Relaxed structures: Ge

In pure Ge, one Ge atom in 36 was replaced by Ti, Cr or Pd. All runs used one cell of 36 atoms, in which the atoms and the lattice relaxed.

Ge (P-3m1), relaxed in r2SCAN:
{"group": "P-3m1", "cell": {"a": 3.995, "c": 6.594}, "sites": [["Ge", "2d", "1/3", "2/3", 0.0629], ["Ge", "2d", "1/3", "2/3", 0.4372]]}

Ge (P-3m1), relaxed in r2SCAN+rVV10:
{"group": "P-3m1", "cell": {"a": 3.982, "c": 6.57}, "sites": [["Ge", "2d", "1/3", "2/3", 0.063], ["Ge", "2d", "1/3", "2/3", 0.4372]]}

Ge (started in P-3m1), relaxed in HSE06:
{"group": "P6_3/mmc", "cell": {"a": 4.005, "c": 6.611}, "sites": [["Ge", "4f", "1/3", "2/3", 0.0629]]}

Ti substituting for Ge in Ge (P-3m1), 1 in 36, relaxed in r2SCAN:
{"group": "R3m", "cell": {"a": 12.02, "c": 19.864}, "sites": [["Ge", "3a", 0, 0, 0.0898], ["Ge", "3a", 0, 0, 0.2987], ["Ge", "3a", 0, 0, 0.4234], ["Ge", "3a", 0, 0, 0.6294], ["Ge", "3a", 0, 0, 0.9649], ["Ge", "9b", 0.107, 0.5535, 0.4674], ["Ge", "9b", 0.1089, 0.5545, 0.5912], ["Ge", "9b", 0.1102, 0.5551, 0.1312], ["Ge", "9b", 0.1104, 0.5552, 0.2555], ["Ge", "9b", 0.1109, 0.5555, 0.9237], ["Ge", "9b", 0.1111, 0.2222, 0.1322], ["Ge", "18c", 0, 0.3324, 0.6324], ["Ge", "18c", 0.0001, 0.3327, 0.0901], ["Ti", "3a", 0, 0, 0.7555]]}

Ti substituting for Ge in Ge (P-3m1), 1 in 36, relaxed in PBEsol:
{"group": "R3m", "cell": {"a": 12.018, "c": 19.835}, "sites": [["Ge", "3a", 0, 0, 0.0897], ["Ge", "3a", 0, 0, 0.2987], ["Ge", "3a", 0, 0, 0.4235], ["Ge", "3a", 0, 0, 0.6296], ["Ge", "3a", 0, 0, 0.9647], ["Ge", "9b", 0.1089, 0.5544, 0.4673], ["Ge", "9b", 0.1089, 0.5544, 0.5913], ["Ge", "9b", 0.11, 0.555, 0.1311], ["Ge", "9b", 0.1102, 0.5551, 0.2556], ["Ge", "9b", 0.111, 0.5555, 0.9238], ["Ge", "9b", 0.111, 0.2221, 0.1322], ["Ge", "18c", 0.0007, 0.3338, 0.7568], ["Ge", "18c", 0.001, 0.3343, 0.299], ["Ti", "3a", 0, 0, 0.7547]]}

Ti substituting for Ge in Ge (P-3m1), 1 in 36, relaxed in r2SCAN+rVV10:
{"group": "R3m", "cell": {"a": 11.976, "c": 19.802}, "sites": [["Ge", "3a", 0, 0, 0.2983], ["Ge", "3a", 0, 0, 0.4231], ["Ge", "3a", 0, 0, 0.632], ["Ge", "3a", 0, 0, 0.7567], ["Ge", "3a", 0, 0, 0.9627], ["Ge", "9b", 0.1071, 0.5535, 0.8009], ["Ge", "9b", 0.1089, 0.5545, 0.9246], ["Ge", "9b", 0.1101, 0.5551, 0.4645], ["Ge", "9b", 0.1103, 0.5552, 0.5887], ["Ge", "9b", 0.1109, 0.5555, 0.2569], ["Ge", "9b", 0.1111, 0.2222, 0.4656], ["Ge", "18c", 0, 0.3327, 0.4234], ["Ge", "18c", 0, 0.3324, 0.9657], ["Ti", "3a", 0, 0, 0.0888]]}

Ti substituting for Ge in Ge (P-3m1), 1 in 36, relaxed in HSE06:
{"group": "R3m", "cell": {"a": 12.044, "c": 19.907}, "sites": [["Ge", "3a", 0, 0, 0.2983], ["Ge", "3a", 0, 0, 0.4232], ["Ge", "3a", 0, 0, 0.6321], ["Ge", "3a", 0, 0, 0.7567], ["Ge", "3a", 0, 0, 0.9627], ["Ge", "9b", 0.1066, 0.5533, 0.8008], ["Ge", "9b", 0.109, 0.5545, 0.9246], ["Ge", "9b", 0.1102, 0.5551, 0.4645], ["Ge", "9b", 0.1104, 0.5552, 0.5887], ["Ge", "9b", 0.111, 0.5555, 0.2569], ["Ge", "9b", 0.1111, 0.2222, 0.4655], ["Ge", "18c", 0, 0.3324, 0.9657], ["Ge", "18c", 0.0001, 0.3328, 0.4234], ["Ti", "3a", 0, 0, 0.0894]]}

Cr substituting for Ge in Ge (P-3m1), 1 in 36, spin-polarized, relaxed in r2SCAN:
{"group": "R3m", "cell": {"a": 12.009, "c": 19.791}, "sites": [["Cr", "3a", 0, 0, 0.7585], ["Ge", "3a", 0, 0, 0.0895], ["Ge", "3a", 0, 0, 0.2986], ["Ge", "3a", 0, 0, 0.4235], ["Ge", "3a", 0, 0, 0.634], ["Ge", "3a", 0, 0, 0.9645], ["Ge", "9b", 0.1095, 0.5547, 0.5898], ["Ge", "9b", 0.1104, 0.5552, 0.4655], ["Ge", "9b", 0.1105, 0.2209, 0.5898], ["Ge", "9b", 0.1106, 0.5553, 0.1316], ["Ge", "9b", 0.1109, 0.5554, 0.9235], ["Ge", "9b", 0.111, 0.2221, 0.132], ["Ge", "18c", 0.0003, 0.333, 0.6322], ["Ge", "18c", 0.0007, 0.3336, 0.7569]]}

Cr substituting for Ge in Ge (P-3m1), 1 in 36, spin-polarized, relaxed in PBEsol:
{"group": "R3m", "cell": {"a": 11.99, "c": 19.757}, "sites": [["Cr", "3a", 0, 0, 0.7574], ["Ge", "3a", 0, 0, 0.0895], ["Ge", "3a", 0, 0, 0.2988], ["Ge", "3a", 0, 0, 0.4234], ["Ge", "3a", 0, 0, 0.6352], ["Ge", "3a", 0, 0, 0.9647], ["Ge", "9b", 0.1095, 0.219, 0.7982], ["Ge", "9b", 0.11, 0.555, 0.5896], ["Ge", "9b", 0.1104, 0.2208, 0.59], ["Ge", "9b", 0.1107, 0.5554, 0.1317], ["Ge", "9b", 0.1108, 0.5554, 0.9236], ["Ge", "9b", 0.111, 0.2219, 0.1322], ["Ge", "18c", 0.0001, 0.334, 0.4236], ["Ge", "18c", 0.0003, 0.3339, 0.2989]]}

Cr substituting for Ge in Ge (P-3m1), 1 in 36, spin-polarized, relaxed in r2SCAN+rVV10:
{"group": "R3m", "cell": {"a": 11.96, "c": 19.73}, "sites": [["Cr", "3a", 0, 0, 0.0916], ["Ge", "3a", 0, 0, 0.298], ["Ge", "3a", 0, 0, 0.4228], ["Ge", "3a", 0, 0, 0.632], ["Ge", "3a", 0, 0, 0.7567], ["Ge", "3a", 0, 0, 0.9673], ["Ge", "9b", 0.1096, 0.5548, 0.9231], ["Ge", "9b", 0.1105, 0.221, 0.9231], ["Ge", "9b", 0.1106, 0.5553, 0.7989], ["Ge", "9b", 0.1107, 0.5553, 0.465], ["Ge", "9b", 0.1109, 0.5554, 0.2568], ["Ge", "9b", 0.111, 0.2221, 0.4655], ["Ge", "18c", 0.0002, 0.333, 0.9656], ["Ge", "18c", 0.0006, 0.3336, 0.0901]]}

Cr substituting for Ge in Ge (P-3m1), 1 in 36, spin-polarized, relaxed in HSE06:
{"group": "R3m", "cell": {"a": 12.037, "c": 19.856}, "sites": [["Cr", "3a", 0, 0, 0.7585], ["Ge", "3a", 0, 0, 0.0895], ["Ge", "3a", 0, 0, 0.2986], ["Ge", "3a", 0, 0, 0.4234], ["Ge", "3a", 0, 0, 0.6329], ["Ge", "3a", 0, 0, 0.9646], ["Ge", "9b", 0.108, 0.554, 0.4661], ["Ge", "9b", 0.1094, 0.5547, 0.5902], ["Ge", "9b", 0.1107, 0.5553, 0.1316], ["Ge", "9b", 0.1107, 0.2214, 0.5897], ["Ge", "9b", 0.111, 0.222, 0.1321], ["Ge", "9b", 0.1111, 0.5555, 0.9235], ["Ge", "18c", 0, 0.333, 0.09], ["Ge", "18c", 0.0001, 0.3328, 0.6322]]}

Pd substituting for Ge in Ge (P-3m1), 1 in 36, relaxed in r2SCAN:
{"group": "R3m", "cell": {"a": 11.989, "c": 19.768}, "sites": [["Ge", "3a", 0, 0, 0.0895], ["Ge", "3a", 0, 0, 0.2987], ["Ge", "3a", 0, 0, 0.4235], ["Ge", "3a", 0, 0, 0.6359], ["Ge", "3a", 0, 0, 0.9646], ["Ge", "9b", 0.1098, 0.2197, 0.7981], ["Ge", "9b", 0.1104, 0.5552, 0.5894], ["Ge", "9b", 0.1104, 0.2207, 0.5907], ["Ge", "9b", 0.1107, 0.2214, 0.1322], ["Ge", "9b", 0.111, 0.222, 0.2568], ["Ge", "9b", 0.1111, 0.2222, 0.4652], ["Ge", "18c", 0.0001, 0.3326, 0.7567], ["Ge", "18c", 0.0005, 0.3337, 0.2986], ["Pd", "3a", 0, 0, 0.7587]]}

Pd substituting for Ge in Ge (P-3m1), 1 in 36, relaxed in PBEsol:
{"group": "R3m", "cell": {"a": 11.985, "c": 19.726}, "sites": [["Ge", "3a", 0, 0, 0.2975], ["Ge", "3a", 0, 0, 0.4225], ["Ge", "3a", 0, 0, 0.632], ["Ge", "3a", 0, 0, 0.757], ["Ge", "3a", 0, 0, 0.9705], ["Ge", "9b", 0.1094, 0.2188, 0.131], ["Ge", "9b", 0.1101, 0.2203, 0.9243], ["Ge", "9b", 0.1103, 0.5552, 0.9225], ["Ge", "9b", 0.1106, 0.2212, 0.4654], ["Ge", "9b", 0.111, 0.2219, 0.5901], ["Ge", "9b", 0.1111, 0.2221, 0.7987], ["Ge", "18c", 0, 0.3326, 0.0901], ["Ge", "18c", 0.0005, 0.3337, 0.6319], ["Pd", "3a", 0, 0, 0.0927]]}

Pd substituting for Ge in Ge (P-3m1), 1 in 36, relaxed in r2SCAN+rVV10:
{"group": "R3m", "cell": {"a": 11.944, "c": 19.705}, "sites": [["Ge", "3a", 0, 0, 0.298], ["Ge", "3a", 0, 0, 0.4228], ["Ge", "3a", 0, 0, 0.6321], ["Ge", "3a", 0, 0, 0.7569], ["Ge", "3a", 0, 0, 0.9692], ["Ge", "9b", 0.1098, 0.2196, 0.1314], ["Ge", "9b", 0.1103, 0.2206, 0.924], ["Ge", "9b", 0.1103, 0.5552, 0.9227], ["Ge", "9b", 0.1107, 0.2214, 0.4656], ["Ge", "9b", 0.111, 0.222, 0.5901], ["Ge", "9b", 0.1111, 0.2222, 0.7986], ["Ge", "18c", 0.0001, 0.3326, 0.09], ["Ge", "18c", 0.0004, 0.3337, 0.632], ["Pd", "3a", 0, 0, 0.0918]]}
